CaMnInF7 (C2/c)

The starting structure is that of BaCuInF7 (C2/c), with Cu replaced by Mn, and Ba replaced by Ca.

Method
VASP relaxed the atoms and the lattice in PBE+U, with PBE PAW potentials (F, Ca_pv, Mn_pv, In_d), a 520 eV cutoff, Gaussian smearing of 0.05 eV, U = 3.9 eV on Mn d and 4×4×4 k-points along the computed cell's own vectors. r2SCAN was run once at that geometry, with no U, from the same starting spins. The spins are collinear and spin–orbit coupling is left out, so no moment has an orbital part. An atom's moment is the part within a sphere round it, so the atoms' moments needn't add up to the cell's. In a test, such moments on V to Ni lay typically 0.2 to 0.4 μB from measured ordered moments. In a test, a search of spin orders like the one below ended with antiparallel spins for three in four known antiferromagnets, and with parallel ones for seven in eight ferromagnets.

Computing times, on virtual CPUs of a shared Intel Xeon server
Method | k-points | Work | Runs | Total CPU time
PBE+U (VASP) | 4×4×4 | 1 cell of 20 atoms, relaxed | 3 | 2.3 h
r2SCAN (VASP) | 4×4×4 | 1 cell of 20 atoms, fixed geometry | 1 | 2 h
A total includes any relaxation, mostly from another method's geometry, and further runs for band edges, spin states, other properties or references, whose cells and meshes can differ.

The atoms moved far, or the cell changed much in shape, as it relaxed. So its bonds may not be those of the starting structure. The PBE+U formation energy is against the pure elements, each relaxed by the same method but with no U on Mn. It includes the fitted corrections of Wang et al. (2021) that the Materials Project uses: −0.462 eV for each F and −1.668 eV for each Mn. In a test on known compounds, such values lay typically 0.05 eV per atom from measured enthalpies, and over 0.18 in one case of ten. It doesn't show whether the crystal is stable against other compounds.

Structure
The crystal is monoclinic, C2/c (No. 15), with a = 8.726 Å, b = 10.674 Å, c = 7.538 Å, β = 118.5°. These and the sites are of the conventional cell, and the computed one has 20 atoms.

Element | Site | Position | Spin moment in PBE+U (μB) | Spin moment in r2SCAN (μB)
F | 8f | 0.1701, 0.1424, 0.1695 | 0.02 | 0.03
F | 4e | 0, 0.1080, 3/4 | 0.02 | 0.02
F | 8f | 0.4241, 0.1113, 0.0166 | 0.02 | 0.03
F | 8f | 0.2189, 0.1037, 0.5666 | 0.00 | 0.00
Ca | 4e | 0, 0.4491, 1/4 | 0.00 | 0.00
Mn | 4c | 1/4, 1/4, 0 | 4.67 | 4.61
In | 4a | 0, 0, 0 | 0.00 | 0.01

Results
Property | Method and value
Net spin moment of the 20-atom cell | PBE+U gives 10.00 μB, r2SCAN gives 10.00 μB
Formation energy | PBE+U gives −3.210 eV/atom
Volume | PBE+U gives 15.43 Å³ per atom

In PBE+U the state given has parallel spins, and a gap at the computed k-points. Its spins started with sizes of 5 μB on Mn. The crystal was first relaxed from a start with parallel spins, and one other pattern of signs was then tried at that geometry. The first state is the one given. The other had antiparallel spins that cancel, and lay within 1 meV per atom of Mn of it, above or below. So small a difference leaves the true order open. The relaxation kept the symmetry of the atoms and their starting spins. Any distortions of under 0.02 Å were then averaged out.